Cubic KMg2Ga from first principles

KMg2Ga was derived from KIn3 (Fm-3m) by replacing 33.3% of the In by Ga in an ordered pattern, then replacing In by Mg.

Method
PBEsol: plane-wave DFT (VASP), gave the structure
PET-MAD-S 1.6: machine-learned potential, relaxed for itself
r2SCAN: meta-GGA DFT (GPAW), relaxed for itself
rVV10: plane-wave DFT (Quantum ESPRESSO), relaxed for itself

Computing times, on virtual CPUs of a shared server
Method | k-points | One run
PBEsol (VASP) | 8×8×8 | not given
rVV10 (Quantum ESPRESSO) | 8×8×8 | 1.7 min on 2 CPUs
r2SCAN (GPAW) | 8×8×8 | not given
PET-MAD-S 1.6 | n/a | under 1 s on 1 CPU
One run is the wall time to compute the 4-atom cell from scratch, at fixed geometry with those k-points, plus any analysis of its bands, orbitals and charges, which differs between methods.

A machine-learned potential finds that this structure, once disturbed, distorts and gains at least 149 meV per atom. The density of states is a broadened average over interpolated bands, and can be 20% or more from the value at the Fermi level itself.

Structure
The crystal is cubic (F-43m). Its primitive cell in fractional coordinates:
a, b, c = 5.233, 5.233, 5.233 Å; α, β, γ = 60°, 60°, 60°
K 0 0 0
Ga 0.75 0.75 0.75
Mg 0.25 0.25 0.25
Mg 0.5 0.5 0.5

Stability
At 0 K, PBEsol finds no imaginary vibration at the zone centre, though PET-MAD-S 1.6 finds it unstable, with imaginary vibration in a supercell of 32 atoms (down to 40i cm⁻¹). In PBEsol it is unstable against its elements.

Properties
Formation energy (eV/atom): PBEsol gives 0.178, PET-MAD-S 1.6 gives 0.184, r2SCAN gives 0.198, rVV10 gives 0.129
Volume per atom (Å³): PBEsol gives 25.33, PET-MAD-S 1.6 gives 25.99, r2SCAN gives 25.85, rVV10 gives 26.62
Bulk modulus (GPa): PBEsol gives 24, PET-MAD-S 1.6 gives 24
Density of states at E_F (states/eV per atom): PBEsol gives 0.56, r2SCAN gives 0.51, rVV10 gives 0.58
Shear modulus (GPa): PBEsol gives 8, PET-MAD-S 1.6 gives 4
Debye temperature from elasticity (K): PBEsol gives 203, PET-MAD-S 1.6 gives 140

It has no band gap in PBEsol.